Relaxed structures: LaRhIn

One point defect at a time was put into LaRhIn: In vacancy; Rh-on-In antisite; La-on-In antisite. The perfect cell has 27 atoms. Its lattice was held, and the atoms relaxed.

LaRhIn (P31m), relaxed in r2SCAN:
{"group": "P31m", "cell": {"a": 7.648, "c": 4.13}, "sites": [["In", "3c", 0, 0.7555, 0.4999], ["La", "3c", 0, 0.4143, 0.0002], ["Rh", "1a", 0, 0, 0.9996], ["Rh", "2b", "1/3", "2/3", 0.5]]}

LaRhIn (P31m), relaxed in PBEsol:
{"group": "P31m", "cell": {"a": 7.552, "c": 4.091}, "sites": [["In", "3c", 0, 0.7534, 0.4999], ["La", "3c", 0, 0.4136, 0.0002], ["Rh", "1a", 0, 0, 0.9995], ["Rh", "2b", "1/3", "2/3", 0.5001]]}

LaRhIn (P31m), relaxed in r2SCAN+SOC:
{"group": "P31m", "cell": {"a": 7.649, "c": 4.127}, "sites": [["In", "3c", 0, 0.2445, 0.5002], ["La", "3c", 0, 0.5858, 0.9999], ["Rh", "1a", 0, 0, 0.0005], ["Rh", "2b", "1/3", "2/3", 0.4997]]}

A neutral In vacancy in LaRhIn (P31m), 27-atom cell, relaxed in r2SCAN:
26
Lattice="-3.8238 -6.623 4.1298 7.6476 0 4.1298 -3.8238 6.623 4.1298" pbc="T T T"
In -1.798 0 2.078
In 0.871 -1.637 2.155
In 0.871 1.637 2.155
La 3.232 0 4.085
La -1.644 -2.775 4.159
Rh 0.001 0 4.203
La -1.644 2.775 4.159
Rh 3.829 -2.229 6.136
Rh 3.829 2.229 6.136
Rh -3.826 -2.196 6.2
In 0.989 -1.656 6.152
In -1.902 0 6.193
In 0.989 1.656 6.152
Rh -3.826 2.196 6.2
Rh -0.207 -4.267 6.273
Rh -0.207 4.267 6.273
La 2.255 -3.953 8.207
Rh 0.149 0 8.177
La 3.18 0 8.189
La 2.255 3.953 8.207
La -1.575 -2.664 8.27
Rh -7.389 0 8.273
La -1.575 2.664 8.27
La -4.523 0 8.352
In 0.951 -1.591 10.27
In 0.951 1.591 10.27

A neutral In vacancy in LaRhIn (P31m), 27-atom cell, relaxed in PBEsol:
26
Lattice="-3.7758 -6.5399 4.0911 7.5517 0 4.0911 -3.7758 6.5399 4.0911" pbc="T T T"
In 0.876 -1.633 2.114
In -1.805 0 2.051
In 0.876 1.633 2.114
La 3.193 0 4.032
La -1.61 -2.727 4.113
Rh 0.008 0 4.134
La -1.61 2.727 4.113
Rh -3.78 -2.165 6.145
Rh 3.777 -2.191 6.08
In 0.972 -1.625 6.107
In -1.873 0 6.13
In 0.972 1.625 6.107
Rh -3.78 2.165 6.145
Rh 3.777 2.191 6.08
Rh -0.171 -4.231 6.203
Rh -0.171 4.231 6.203
La 2.22 -3.907 8.126
Rh 0.102 0 8.138
La 3.133 0 8.132
La 2.22 3.907 8.126
La -1.567 -2.625 8.208
Rh -7.335 0 8.193
La -1.567 2.625 8.208
La -4.438 0 8.269
In 0.946 -1.592 10.187
In 0.946 1.592 10.187

A neutral In vacancy in LaRhIn (P31m), 27-atom cell, relaxed in r2SCAN+SOC:
26
Lattice="-3.8243 -6.6238 4.1267 7.6485 0 4.1267 -3.8243 6.6238 4.1267" pbc="T T T"
In 0.872 -1.639 2.148
In -1.801 0 2.074
In 0.872 1.639 2.148
La 3.229 0 4.082
La -1.641 -2.773 4.156
Rh 0.001 0 4.194
La -1.641 2.773 4.156
Rh 3.828 -2.23 6.13
In 0.988 -1.655 6.149
In 0.988 1.655 6.149
Rh 3.828 2.23 6.13
Rh -3.824 -2.194 6.197
In -1.899 0 6.19
Rh -3.824 2.194 6.197
Rh -0.204 -4.265 6.265
Rh -0.204 4.265 6.265
La 2.252 -3.955 8.203
Rh 0.151 0 8.174
La 3.181 0 8.187
La 2.252 3.955 8.203
La -1.576 -2.664 8.266
Rh -7.398 0 8.265
La -4.521 0 8.342
La -1.576 2.664 8.266
In 0.951 -1.593 10.265
In 0.951 1.593 10.265

A neutral Rh-on-In antisite in LaRhIn (P31m), 27-atom cell, relaxed in r2SCAN:
27
Lattice="-3.8238 -6.623 4.1298 7.6476 0 4.1298 -3.8238 6.623 4.1298" pbc="T T T"
Rh 0.138 0 0.093
In -1.841 0 2.119
In 0.922 -1.677 2.159
In 0.922 1.677 2.159
La 3.291 0 4.036
La -1.63 -2.785 4.135
La -1.63 2.785 4.135
Rh -0.006 0 4.158
In 0.959 -1.662 6.129
In -1.918 0 6.12
In 0.959 1.662 6.129
Rh -0.073 -4.416 6.223
Rh -3.891 -2.157 6.191
Rh 3.823 -2.204 6.168
Rh -3.891 2.157 6.191
Rh 3.823 2.204 6.168
Rh -0.073 4.416 6.223
Rh 0.074 0 8.144
La 2.223 -4.004 8.193
La 3.124 0 8.199
La 2.223 4.004 8.193
La -1.61 -2.574 8.33
La -1.61 2.574 8.33
La -4.444 0 8.385
In 0.897 -1.571 10.307
Rh -1.658 0 10.335
In 0.897 1.571 10.307

A neutral Rh-on-In antisite in LaRhIn (P31m), 27-atom cell, relaxed in PBEsol:
27
Lattice="-3.7758 -6.5399 4.0911 7.5517 0 4.0911 -3.7758 6.5399 4.0911" pbc="T T T"
Rh 0.117 0 0.083
In 0.922 -1.664 2.132
In -1.835 0 2.099
In 0.922 1.664 2.132
La 3.244 0 4.005
La -1.603 -2.745 4.094
Rh 0.001 0 4.115
La -1.603 2.745 4.094
Rh 3.775 -2.176 6.113
Rh -3.841 -2.141 6.131
In 0.948 -1.653 6.079
In -1.905 0 6.063
In 0.948 1.653 6.079
Rh -3.841 2.141 6.131
Rh 3.775 2.176 6.113
Rh -0.05 -4.376 6.164
Rh -0.05 4.376 6.164
La 2.199 -3.95 8.121
Rh 0.057 0 8.079
La 3.077 0 8.128
La 2.199 3.95 8.121
La -1.591 -2.545 8.25
La -1.591 2.545 8.25
La -4.386 0 8.297
In 0.888 -1.569 10.209
Rh -1.664 0 10.241
In 0.888 1.569 10.209

A neutral Rh-on-In antisite in LaRhIn (P31m), 27-atom cell, relaxed in r2SCAN+SOC:
27
Lattice="-3.8243 -6.6238 4.1267 7.6485 0 4.1267 -3.8243 6.6238 4.1267" pbc="T T T"
Rh 0.126 0 0.083
In -1.836 0 2.126
In 0.918 -1.666 2.162
In 0.918 1.666 2.162
La 3.293 0 4.04
La -1.63 -2.79 4.141
La -1.63 2.79 4.141
Rh -0.007 0 4.176
In 0.969 -1.67 6.126
In -1.931 0 6.119
In 0.969 1.67 6.126
Rh -0.076 -4.415 6.218
Rh -3.893 -2.163 6.188
Rh 3.831 -2.209 6.163
Rh -3.893 2.163 6.188
Rh 3.831 2.209 6.163
Rh -0.076 4.415 6.218
Rh 0.074 0 8.125
La 2.227 -4.007 8.187
La 3.125 0 8.192
La 2.227 4.007 8.187
La -1.609 -2.579 8.314
La -1.609 2.579 8.314
La -4.449 0 8.379
In 0.896 -1.57 10.29
Rh -1.658 0 10.311
In 0.896 1.57 10.29

A neutral La-on-In antisite in LaRhIn (P31m), 27-atom cell, relaxed in r2SCAN:
27
Lattice="-3.8238 -6.623 4.1298 7.6476 0 4.1298 -3.8238 6.623 4.1298" pbc="T T T"
In 0.888 -1.573 2.111
In -1.847 0 2.065
In 0.888 1.573 2.111
La -1.602 -2.759 4.16
Rh -0.009 0 4.23
La 3.095 0 4.218
La -1.602 2.759 4.16
Rh -0.045 -4.424 6.2
Rh -3.84 -2.228 6.2
Rh 3.822 -2.211 6.196
In 0.967 -1.671 6.197
In 0.967 1.671 6.197
Rh -3.84 2.228 6.2
Rh 3.822 2.211 6.196
Rh -0.045 4.424 6.2
In -1.912 0 6.274
La -1.493 -2.905 8.157
La -4.661 0 8.184
Rh 0.051 0 8.21
La -1.493 2.905 8.157
La 2.335 -3.792 8.322
La 3.189 0 8.253
La 2.335 3.792 8.322
La -1.874 0 10.23
In 0.944 -1.652 10.277
In 0.944 1.652 10.277
Rh 0.016 0 12.341

A neutral La-on-In antisite in LaRhIn (P31m), 27-atom cell, relaxed in PBEsol:
27
Lattice="-3.7758 -6.5399 4.0911 7.5517 0 4.0911 -3.7758 6.5399 4.0911" pbc="T T T"
In -1.85 0 2.046
In 0.892 -1.575 2.078
In 0.892 1.575 2.078
La -1.583 -2.713 4.117
La -1.583 2.713 4.117
Rh -0.003 0 4.161
La 3.062 0 4.162
Rh -0.033 -4.368 6.13
Rh -3.786 -2.193 6.149
Rh 3.773 -2.184 6.138
In 0.954 -1.649 6.136
In 0.954 1.649 6.136
Rh -3.786 2.193 6.149
Rh 3.773 2.184 6.138
Rh -0.033 4.368 6.13
In -1.886 0 6.202
La -1.483 -2.847 8.095
La -4.576 0 8.116
La -1.483 2.847 8.095
La 2.289 -3.754 8.239
Rh 0.053 0 8.152
La 3.134 0 8.182
La 2.289 3.754 8.239
La -1.857 0 10.141
In 0.938 -1.64 10.199
In 0.938 1.64 10.199
Rh 0.002 0 12.239

A neutral La-on-In antisite in LaRhIn (P31m), 27-atom cell, relaxed in r2SCAN+SOC:
27
Lattice="-3.8243 -6.6238 4.1267 7.6485 0 4.1267 -3.8243 6.6238 4.1267" pbc="T T T"
In 0.886 -1.576 2.109
In -1.847 0 2.062
In 0.886 1.576 2.109
La -1.601 -2.757 4.158
Rh -0.005 0 4.226
La 3.093 0 4.214
La -1.601 2.757 4.158
Rh -0.045 -4.427 6.191
Rh -3.84 -2.226 6.194
Rh 3.822 -2.209 6.192
In 0.967 -1.674 6.193
In 0.967 1.674 6.193
Rh -3.84 2.226 6.194
Rh 3.822 2.209 6.192
Rh -0.045 4.427 6.191
In -1.911 0 6.272
La -1.496 -2.904 8.152
La -4.662 0 8.179
Rh 0.056 0 8.205
La 3.19 0 8.249
La -1.496 2.904 8.152
La 2.332 -3.797 8.315
La 2.332 3.797 8.315
La -1.871 0 10.224
In 0.944 -1.655 10.27
In 0.944 1.655 10.27
Rh 0.019 0 12.331
